Computed properties of Be2CdZn3Se6 (P3m1)

Be2CdZn3Se6 was derived from Mg2CdZn3S6 (P3m1; itself made from ZnS by substitution) by replacing S by Se, then replacing Mg by Be.

We optimised the atoms and lattice with plane-wave r2SCAN in our DFT code, keeping the symmetry. We then ran the hybrid HSE06 (our DFT code) on the result. For comparison we relaxed it with PBEsol (our DFT code).

Computing times, on virtual CPUs of a shared AMD EPYC server
Method | k-points | One run
r2SCAN (our DFT code) | 7×7×1 | 39 s on 1 CPU
PBEsol (our DFT code) | 7×7×1 | 24 s on 1 CPU
TASK (GPAW) | 7×7×1 | not given
HSE06 (our DFT code) | 4×4×1 | 69 s on 1 CPU
One run is the wall time to compute the 12-atom cell from scratch, at fixed geometry with those k-points, plus any analysis of its bands, orbitals and charges, which differs between methods.

The crystal is trigonal (P3m1). Its primitive cell in POSCAR format:
Be2CdZn3Se6
1.0
3.9224 0 0
-1.9612 3.3969 0
0 0 19.6353
Be Se Zn Cd
2 6 3 1
Direct
0.6667 0.3333 0.3289
0.6667 0.3333 0.6726
0.6667 0.3333 0.1247
0 0 0.2948
0.6667 0.3333 0.4418
0 0 0.6382
0.6667 0.3333 0.7861
0 0 0.9555
0.6667 0.3333 0.0008
0 0 0.1703
0 0 0.8316
0 0 0.5046

Be has 4 Se at 2.22 to 2.36 Å; Zn has 4 Se at 2.43 to 2.44 Å; Cd has 4 Se at 2.58 to 2.62 Å.

Property | Method and value
Band gap (eV) | r2SCAN gives 1.91, HSE06 gives 2.38, PBEsol gives 1.31
Formation energy (eV/atom) | r2SCAN gives −0.795, PBEsol gives −0.633
Volume per atom (Å³) | r2SCAN gives 21.80, PBEsol gives 21.36
Mean static permittivity | r2SCAN gives 9.0, PBEsol gives 9.5
Bulk modulus (GPa) | PBEsol gives 65
Harmonic-mean electron mass (m_e) | r2SCAN gives 0.158, PBEsol gives 0.128

In r2SCAN the gap is direct; the valence edge is mainly Se p; the conduction edge is mainly Zn s and Se s.

At 0 K, r2SCAN finds no imaginary vibration at the zone centre.